Relaxed structures: TaTiCo6

In TaTiCo6, a fraction x of the Co atoms was replaced by Ru. Every composition used one cell of 8 atoms with 6 of these sites, and the atoms and the lattice relaxed.

TaTiCo5Ru (Pmm2), relaxed in r2SCAN:
{"group": "Pmm2", "cell": {"a": 4.115, "b": 5.168, "c": 4.513}, "sites": [["Co", "1c", 0.5, 0, 0.348], ["Co", "2g", 0, 0.2413, 0.4856], ["Co", "2h", 0.5, 0.2496, 0.8009], ["Ru", "1b", 0, 0.5, 0.9651], ["Ta", "1a", 0, 0, 0.9939], ["Ti", "1d", 0.5, 0.5, 0.3244]]}

TaTiCo5Ru (Pmm2), relaxed in PBEsol:
{"group": "Pmm2", "cell": {"a": 4.096, "b": 5.156, "c": 4.494}, "sites": [["Co", "1c", 0.5, 0, 0.3482], ["Co", "2g", 0, 0.2429, 0.4851], ["Co", "2h", 0.5, 0.2502, 0.8015], ["Ru", "1b", 0, 0.5, 0.9651], ["Ta", "1a", 0, 0, 0.9937], ["Ti", "1d", 0.5, 0.5, 0.3239]]}

TaTiCo3Ru3 (Pm), relaxed in PBEsol:
{"group": "Pm", "cell": {"a": 4.595, "b": 4.211, "c": 5.282, "beta": 90.93}, "sites": [["Co", "1a", 0.5102, 0, 0.7469], ["Co", "1b", 0.1794, 0.5, 0.254], ["Co", "1b", 0.1954, 0.5, 0.7387], ["Ru", "1a", 0.0276, 0, 0.4939], ["Ru", "1a", 0.5157, 0, 0.2587], ["Ru", "1b", 0.6557, 0.5, 0.0059], ["Ta", "1a", 0.0195, 0, 0.9832], ["Ti", "1b", 0.6921, 0.5, 0.5187]]}

TaTiCoRu5 (Pm), relaxed in PBEsol:
{"group": "Pm", "cell": {"a": 4.723, "b": 4.288, "c": 5.408, "beta": 90.9}, "sites": [["Co", "1b", 0.8083, 0.5, 0.256], ["Ru", "1a", 0.483, 0, 0.7436], ["Ru", "1a", 0.4986, 0, 0.26], ["Ru", "1a", 0.9788, 0, 0.5062], ["Ru", "1b", 0.3343, 0.5, 0.9945], ["Ru", "1b", 0.8156, 0.5, 0.7496], ["Ta", "1a", 0.994, 0, 0.0134], ["Ti", "1b", 0.2916, 0.5, 0.4768]]}

TaTiRu6 (Pmm2), relaxed in PBEsol:
{"group": "Pmm2", "cell": {"a": 4.323, "b": 5.444, "c": 4.797}, "sites": [["Ru", "1b", 0, 0.5, 0.9835], ["Ru", "1c", 0.5, 0, 0.3299], ["Ru", "2g", 0, 0.2619, 0.4935], ["Ru", "2h", 0.5, 0.2483, 0.8067], ["Ta", "1a", 0, 0, 0.0059], ["Ti", "1d", 0.5, 0.5, 0.2845]]}
